Relaxed structures: AgMg3Zn2

In AgMg3Zn2, every Ag atom was replaced by Cu or Au. Each began in the structure of AgMg3Zn2, and the atoms and the lattice relaxed within its symmetry.

AgMg3Zn2 (Amm2), relaxed in r2SCAN (our DFT code):
{"group": "Amm2", "cell": {"a": 4.672, "b": 8.744, "c": 5.18}, "sites": [["Ag", "2a", 0, 0, 0.0047], ["Mg", "2b", 0.5, 0, 0.6955], ["Mg", "4d", 0, 0.1755, 0.4792], ["Zn", "4e", 0.5, 0.1598, 0.1707]]}

AgMg3Zn2 (Amm2), relaxed in PBEsol (our DFT code):
{"group": "Amm2", "cell": {"a": 4.654, "b": 8.711, "c": 5.154}, "sites": [["Ag", "2a", 0, 0, 0.0049], ["Mg", "2b", 0.5, 0, 0.6953], ["Mg", "4d", 0, 0.1752, 0.48], ["Zn", "4e", 0.5, 0.1596, 0.1699]]}

AgMg3Zn2 (Amm2), relaxed in PBEsol+D3(BJ) (VASP):
{"group": "Amm2", "cell": {"a": 4.597, "b": 8.559, "c": 5.015}, "sites": [["Ag", "2a", 0, 0, 0.0019], ["Mg", "2b", 0.5, 0, 0.6915], ["Mg", "4d", 0, 0.1738, 0.4827], ["Zn", "4e", 0.5, 0.1616, 0.1707]]}

AgMg3Zn2 (Amm2), relaxed in vdW-DF3-opt2 (Quantum ESPRESSO):
{"group": "Amm2", "cell": {"a": 4.698, "b": 8.743, "c": 5.144}, "sites": [["Ag", "2a", 0, 0, 0.9976], ["Mg", "2b", 0.5, 0, 0.6951], ["Mg", "4d", 0, 0.1739, 0.48], ["Zn", "4e", 0.5, 0.1622, 0.1737]]}

AgMg3Zn2 (Amm2), relaxed in HSE06 (our DFT code):
{"group": "Amm2", "cell": {"a": 4.697, "b": 8.844, "c": 5.258}, "sites": [["Ag", "2a", 0, 0, 0.0055], ["Mg", "2b", 0.5, 0, 0.6949], ["Mg", "4d", 0, 0.1753, 0.4797], ["Zn", "4e", 0.5, 0.1607, 0.1702]]}

AgMg3Zn2 (Amm2), relaxed in LDA (SIESTA):
{"group": "Amm2", "cell": {"a": 4.605, "b": 8.557, "c": 5.021}, "sites": [["Ag", "2a", 0, 0, 0.0048], ["Mg", "2b", 0.5, 0, 0.691], ["Mg", "4d", 0, 0.1749, 0.4821], ["Zn", "4e", 0.5, 0.1619, 0.17]]}

CuMg3Zn2 (Amm2), unstable to distortion according to a learned potential, relaxed in PBEsol (our DFT code):
{"group": "Amm2", "cell": {"a": 4.324, "b": 8.311, "c": 5.81}, "sites": [["Cu", "2a", 0, 0, 0.077], ["Mg", "2b", 0.5, 0, 0.7314], ["Mg", "4d", 0, 0.1954, 0.4417], ["Zn", "4e", 0.5, 0.1543, 0.1541]]}

CuMg3Zn2 (Amm2), unstable to distortion according to a learned potential, relaxed in vdW-DF3-opt2 (Quantum ESPRESSO):
{"group": "Amm2", "cell": {"a": 4.326, "b": 8.293, "c": 5.852}, "sites": [["Cu", "2a", 0, 0, 0.076], ["Mg", "2b", 0.5, 0, 0.7336], ["Mg", "4d", 0, 0.1937, 0.4418], ["Zn", "4e", 0.5, 0.1572, 0.1534]]}

CuMg3Zn2 (Amm2), unstable to distortion according to a learned potential, relaxed in HSE06 (our DFT code):
{"group": "Amm2", "cell": {"a": 4.367, "b": 8.497, "c": 5.878}, "sites": [["Cu", "2a", 0, 0, 0.0759], ["Mg", "2b", 0.5, 0, 0.729], ["Mg", "4d", 0, 0.1947, 0.4436], ["Zn", "4e", 0.5, 0.1538, 0.154]]}

AuMg3Zn2 (Amm2), relaxed in PBEsol (our DFT code):
{"group": "Amm2", "cell": {"a": 4.668, "b": 8.653, "c": 5.063}, "sites": [["Au", "2a", 0, 0, 0.9966], ["Mg", "2b", 0.5, 0, 0.6975], ["Mg", "4d", 0, 0.1737, 0.4812], ["Zn", "4e", 0.5, 0.1599, 0.1717]]}

AuMg3Zn2 (Amm2), relaxed in PBEsol+D3(BJ) (VASP):
{"group": "Amm2", "cell": {"a": 4.603, "b": 8.513, "c": 4.952}, "sites": [["Au", "2a", 0, 0, 0.9959], ["Mg", "2b", 0.5, 0, 0.6939], ["Mg", "4d", 0, 0.1728, 0.4833], ["Zn", "4e", 0.5, 0.1616, 0.1718]]}

AuMg3Zn2 (Amm2), relaxed in vdW-DF3-opt2 (Quantum ESPRESSO):
{"group": "Amm2", "cell": {"a": 4.729, "b": 8.667, "c": 5.05}, "sites": [["Au", "2a", 0, 0, 0.9874], ["Mg", "2b", 0.5, 0, 0.6986], ["Mg", "4d", 0, 0.1726, 0.4796], ["Zn", "4e", 0.5, 0.1626, 0.1774]]}

AuMg3Zn2 (Amm2), relaxed in HSE06 (our DFT code):
{"group": "Amm2", "cell": {"a": 4.707, "b": 8.74, "c": 5.144}, "sites": [["Au", "2a", 0, 0, 0.9967], ["Mg", "2b", 0.5, 0, 0.6986], ["Mg", "4d", 0, 0.1737, 0.4809], ["Zn", "4e", 0.5, 0.16, 0.1714]]}

AuMg3Zn2 (Amm2), relaxed in LDA (SIESTA):
{"group": "Amm2", "cell": {"a": 4.614, "b": 8.509, "c": 4.964}, "sites": [["Au", "2a", 0, 0, 0.9985], ["Mg", "2b", 0.5, 0, 0.6945], ["Mg", "4d", 0, 0.1739, 0.482], ["Zn", "4e", 0.5, 0.162, 0.1715]]}

CuMg3Zn2 (Amm2), held on the lattice of AgMg3Zn2, relaxed in r2SCAN (our DFT code):
{"group": "Amm2", "cell": {"a": 4.672, "b": 8.744, "c": 5.18}, "sites": [["Cu", "2a", 0, 0, 0.0197], ["Mg", "2b", 0.5, 0, 0.7023], ["Mg", "4d", 0, 0.1788, 0.4735], ["Zn", "4e", 0.5, 0.153, 0.1655]]}

CuMg3Zn2 (Amm2), held on the lattice of AgMg3Zn2, relaxed in PBEsol (our DFT code):
{"group": "Amm2", "cell": {"a": 4.654, "b": 8.712, "c": 5.154}, "sites": [["Cu", "2a", 0, 0, 0.0185], ["Mg", "2b", 0.5, 0, 0.7019], ["Mg", "4d", 0, 0.1782, 0.4742], ["Zn", "4e", 0.5, 0.1532, 0.1656]]}

CuMg3Zn2 (Amm2), held on the lattice of AgMg3Zn2, relaxed in vdW-DF3-opt2 (Quantum ESPRESSO):
{"group": "Amm2", "cell": {"a": 4.697, "b": 8.745, "c": 5.145}, "sites": [["Cu", "2a", 0, 0, 0.0068], ["Mg", "2b", 0.5, 0, 0.7033], ["Mg", "4d", 0, 0.1761, 0.4757], ["Zn", "4e", 0.5, 0.1556, 0.1693]]}

CuMg3Zn2 (Amm2), held on the lattice of AgMg3Zn2, relaxed in HSE06 (our DFT code):
{"group": "Amm2", "cell": {"a": 4.698, "b": 8.843, "c": 5.259}, "sites": [["Cu", "2a", 0, 0, 0.0215], ["Mg", "2b", 0.5, 0, 0.7013], ["Mg", "4d", 0, 0.1789, 0.4733], ["Zn", "4e", 0.5, 0.1544, 0.1652]]}
